Relaxed structures: RbUO3Cl

In RbUO3Cl, every U atom was replaced by Mo or Re. Each began in the structure of RbUO3Cl, and the atoms and the lattice relaxed within its symmetry.

RbUO3Cl (P21/m), relaxed in PBEsol (VASP):
{"group": "P2_1/m", "cell": {"a": 7.385, "b": 4.075, "c": 8.565, "beta": 105.28}, "sites": [["Cl", "2e", 0.2141, 0.75, 0.084], ["O", "2e", 0.1552, 0.25, 0.3837], ["O", "2e", 0.4112, 0.75, 0.7513], ["O", "2e", 0.448, 0.75, 0.4159], ["Rb", "2e", 0.1449, 0.25, 0.7461], ["U", "2e", 0.3781, 0.25, 0.3239]]}

RbMoO3Cl (started in P21/m), relaxed in PBEsol (VASP) (doubtful: it relaxed to a cell whose proportions differ from the given one's by over 8%):
{"group": "Cmcm", "cell": {"a": 6.23, "b": 22.883, "c": 3.81}, "sites": [["Cl", "4c", 0, 0.2013, 0.25], ["Mo", "4c", 0, 0.06, 0.75], ["O", "4c", 0, 0.0321, 0.25], ["O", "8g", 0.2246, 0.1015, 0.75], ["Rb", "4c", 0, 0.3103, 0.75]]}

RbReO3Cl (started in P21/m), spin-polarized, unstable to distortion according to a learned potential, relaxed in PBEsol (VASP) (doubtful):
{"group": "Cmcm", "cell": {"a": 6.603, "b": 19.025, "c": 3.92}, "sites": [["Cl", "4c", 0, 0.1902, 0.25], ["O", "4c", 0, 0.035, 0.25], ["O", "8g", 0.2481, 0.0999, 0.75], ["Rb", "4c", 0, 0.3269, 0.75], ["Re", "4c", 0, 0.0684, 0.75]]}

RbMoO3Cl (P21/m), held on the lattice of RbUO3Cl, relaxed in r2SCAN (our DFT code):
{"group": "P2_1/m", "cell": {"a": 7.403, "b": 4.121, "c": 8.633, "beta": 104.62}, "sites": [["Cl", "2e", 0.2144, 0.75, 0.1092], ["Mo", "2e", 0.3917, 0.25, 0.3549], ["O", "2e", 0.1569, 0.25, 0.3439], ["O", "2e", 0.4501, 0.75, 0.427], ["O", "2e", 0.4851, 0.75, 0.7899], ["Rb", "2e", 0.1998, 0.25, 0.824]]}

RbMoO3Cl (P21/m), held on the lattice of RbUO3Cl, relaxed in PBEsol (VASP):
{"group": "P2_1/m", "cell": {"a": 7.385, "b": 4.075, "c": 8.566, "beta": 105.27}, "sites": [["Cl", "2e", 0.2117, 0.75, 0.118], ["Mo", "2e", 0.3865, 0.25, 0.3511], ["O", "2e", 0.1508, 0.25, 0.3452], ["O", "2e", 0.4502, 0.75, 0.4278], ["O", "2e", 0.4893, 0.75, 0.7958], ["Rb", "2e", 0.2096, 0.25, 0.8273]]}
